Relaxed structures: RbMnTe2

Biaxial strain was applied to RbMnTe2 in the (001) plane. Positive strain is tensile. Indices refer to the conventional cell of the ordered crystal (I-4m2). The atoms and the rest of the lattice relaxed, so that the only stress is the imposed one.

RbMnTe2 (I-4m2), spin-polarized, relaxed in PBEsol (VASP):
{"group": "I-4m2", "cell": {"a": 4.32, "c": 14.177}, "sites": [["Mn", "2d", 0, 0.5, 0.75], ["Rb", "2a", 0, 0, 0], ["Te", "4e", 0, 0, 0.3512]]}

RbMnTe2 (I-4m2), -1.5% biaxial strain in the (001) plane, spin-polarized, relaxed in PBEsol (VASP):
{"group": "I-4m2", "cell": {"a": 4.255, "c": 14.572}, "sites": [["Mn", "2d", 0, 0.5, 0.75], ["Rb", "2a", 0, 0, 0], ["Te", "4e", 0, 0, 0.3516]]}

RbMnTe2 (I-4m2), +1.5% biaxial strain in the (001) plane, spin-polarized, relaxed in PBEsol (VASP):
{"group": "I-4m2", "cell": {"a": 4.384, "c": 13.785}, "sites": [["Mn", "2d", 0, 0.5, 0.75], ["Rb", "2a", 0, 0, 0], ["Te", "4e", 0, 0, 0.3508]]}

RbMnTe2 (I-4m2), +3% biaxial strain in the (001) plane, spin-polarized, relaxed in PBEsol (VASP):
{"group": "I-4m2", "cell": {"a": 4.449, "c": 13.336}, "sites": [["Mn", "2d", 0, 0.5, 0.75], ["Rb", "2a", 0, 0, 0], ["Te", "4e", 0, 0, 0.3506]]}

RbMnTe2 (I-4m2), +3% biaxial strain in the (001) plane, other dimensions held, spin-polarized, relaxed in PBEsol (VASP):
{"group": "I-4m2", "cell": {"a": 4.449, "c": 14.18}, "sites": [["Mn", "2d", 0, 0.5, 0.75], ["Rb", "2a", 0, 0, 0], ["Te", "4e", 0, 0, 0.3475]]}
